Relaxed structures: Sc5GaN6

In Sc5GaN6, one Sc atom in 15 (site 2 of 3) was replaced by Zr or Pb. All runs used one cell of 36 atoms, in which the atoms and the lattice relaxed.

Zr substituting for Sc (site 2 of 3) in Sc5GaN6 (C2/m), 1 in 15, relaxed in r2SCAN (VASP):
{"group": "C2/m", "cell": {"a": 10.489, "b": 9.501, "c": 8.948, "beta": 115.22}, "sites": [["Ga", "2c", 0, 0, 0.5], ["Ga", "4i", 0.1597, 0.5, 0.829], ["N", "4i", 0.0003, 0, 0.2488], ["N", "4i", 0.1665, 0.5, 0.0811], ["N", "4i", 0.1674, 0.5, 0.5861], ["N", "8j", 0.0018, 0.3355, 0.7507], ["N", "8j", 0.1645, 0.1645, 0.5821], ["N", "8j", 0.1666, 0.1651, 0.0834], ["Sc", "4g", 0, 0.3363, 0], ["Sc", "4h", 0, 0.3335, 0.5], ["Sc", "4i", 0.1672, 0.5, 0.3341], ["Sc", "8j", 0.1672, 0.1667, 0.3346], ["Sc", "8j", 0.1677, 0.1675, 0.8328], ["Zr", "2a", 0, 0, 0]]}

Zr substituting for Sc (site 2 of 3) in Sc5GaN6 (C2/m), 1 in 15, relaxed in PBEsol (VASP):
{"group": "C2/m", "cell": {"a": 10.417, "b": 9.436, "c": 8.887, "beta": 115.23}, "sites": [["Ga", "2c", 0, 0, 0.5], ["Ga", "4i", 0.1599, 0.5, 0.8288], ["N", "4i", 0.0002, 0, 0.2487], ["N", "4i", 0.1666, 0.5, 0.0817], ["N", "4i", 0.1673, 0.5, 0.5855], ["N", "8j", 0.0012, 0.3348, 0.7503], ["N", "8j", 0.1652, 0.1652, 0.5825], ["N", "8j", 0.1664, 0.1657, 0.0832], ["Sc", "4g", 0, 0.3361, 0], ["Sc", "4h", 0, 0.3335, 0.5], ["Sc", "4i", 0.1671, 0.5, 0.3341], ["Sc", "8j", 0.1673, 0.1671, 0.3347], ["Sc", "8j", 0.1676, 0.1675, 0.8327], ["Zr", "2a", 0, 0, 0]]}

Pb substituting for Sc (site 2 of 3) in Sc5GaN6 (C2/m), 1 in 15, relaxed in r2SCAN (VASP):
{"group": "C2/m", "cell": {"a": 10.544, "b": 9.529, "c": 8.984, "beta": 115.17}, "sites": [["Ga", "2c", 0, 0, 0.5], ["Ga", "4i", 0.1572, 0.5, 0.8279], ["N", "4i", 0.0003, 0, 0.7347], ["N", "4i", 0.1665, 0.5, 0.0811], ["N", "4i", 0.1674, 0.5, 0.5861], ["N", "8j", 0.0013, 0.3349, 0.7509], ["N", "8j", 0.1669, 0.1672, 0.5832], ["N", "8j", 0.1719, 0.1691, 0.0863], ["Pb", "2a", 0, 0, 0], ["Sc", "4g", 0, 0.3376, 0], ["Sc", "4h", 0, 0.3339, 0.5], ["Sc", "4i", 0.1673, 0.5, 0.3339], ["Sc", "8j", 0.1666, 0.1674, 0.8307], ["Sc", "8j", 0.1679, 0.1669, 0.3365]]}

Pb substituting for Sc (site 2 of 3) in Sc5GaN6 (C2/m), 1 in 15, relaxed in PBEsol (VASP):
{"group": "C2/m", "cell": {"a": 10.468, "b": 9.452, "c": 8.929, "beta": 115.2}, "sites": [["Ga", "2c", 0, 0, 0.5], ["Ga", "4i", 0.1574, 0.5, 0.8274], ["N", "4i", 0.0006, 0, 0.736], ["N", "4i", 0.1662, 0.5, 0.0825], ["N", "4i", 0.1673, 0.5, 0.5848], ["N", "8j", 0.0011, 0.334, 0.7508], ["N", "8j", 0.167, 0.1675, 0.5833], ["N", "8j", 0.172, 0.1685, 0.0864], ["Pb", "2a", 0, 0, 0], ["Sc", "4g", 0, 0.3375, 0], ["Sc", "4h", 0, 0.3342, 0.5], ["Sc", "4i", 0.167, 0.5, 0.3339], ["Sc", "8j", 0.1667, 0.1674, 0.8304], ["Sc", "8j", 0.1678, 0.1671, 0.3368]]}
